Relaxed structures: In2GaSb3

Films of In2GaSb3 with (11-20) faces were cut to different thicknesses. Each has the bulk's composition, and bare surfaces. Indices refer to the conventional cell of the ordered crystal (P3m1). On the cubic axes of the simpler crystal in which Ga and In aren't told apart, (11-20) is of the type {110}. The in-plane lattice was held at the bulk's, and all atoms relaxed.

The (11-20) surface of In2GaSb3 (P3m1), 4.5 Å film, relaxed in PBEsol:
12
Lattice="11.0811 0 0 0 7.8202 0 0 0 15.2575" pbc="T T F"
Sb 1.174 1.442 6.132
Sb 8.48 4.152 6.111
Sb 4.63 6.743 6.343
Ga 3.508 1.115 7.31
In 11.003 3.686 7.28
In 7.219 6.323 7.381
In 7.219 2.413 7.876
Ga 3.508 5.025 7.947
In 11.003 7.596 7.977
Sb 4.63 2.833 8.915
Sb 8.48 0.241 9.146
Sb 1.174 5.352 9.126

The (11-20) surface of In2GaSb3 (P3m1), 6.8 Å film, relaxed in PBEsol:
18
Lattice="11.0811 0 0 0 7.8202 0 0 0 17.5149" pbc="T T F"
Sb 1.063 1.232 6.172
Sb 8.262 3.838 6.158
Sb 4.45 6.545 6.374
In 10.975 3.687 6.893
In 7.207 6.315 6.939
Ga 3.532 1.117 7.064
Sb 8.512 0.219 8.757
In 0.302 0.281 8.757
Sb 4.643 2.846 8.757
In 7.524 2.9 8.757
Sb 1.155 5.383 8.757
Ga 3.845 5.464 8.757
Ga 3.532 1.117 10.451
In 10.975 3.687 10.622
In 7.207 6.315 10.576
Sb 4.45 6.545 11.141
Sb 1.063 1.232 11.343
Sb 8.262 3.838 11.356

The (11-20) surface of In2GaSb3 (P3m1), 9.0 Å film, relaxed in PBEsol:
24
Lattice="11.0811 0 0 0 7.8202 0 0 0 19.7724" pbc="T T F"
Sb 1.084 1.26 6.102
Sb 8.3 3.871 6.079
Sb 4.431 6.533 6.414
In 10.956 3.635 7.002
In 7.154 6.232 7.071
Ga 3.483 1.076 7.172
In 0.169 0.148 8.544
In 7.449 2.772 8.547
Ga 3.772 5.345 8.709
Sb 8.428 0.138 8.853
Sb 4.609 2.768 8.857
Sb 1.111 5.324 8.861
Sb 1.111 1.414 10.912
Sb 8.428 4.048 10.92
Sb 4.609 6.678 10.915
Ga 3.772 1.435 11.064
In 0.169 4.058 11.229
In 7.449 6.682 11.225
Ga 3.483 4.986 12.601
In 7.154 2.322 12.701
In 10.956 7.545 12.77
Sb 4.431 2.622 13.359
Sb 1.084 5.17 13.67
Sb 8.3 7.781 13.694
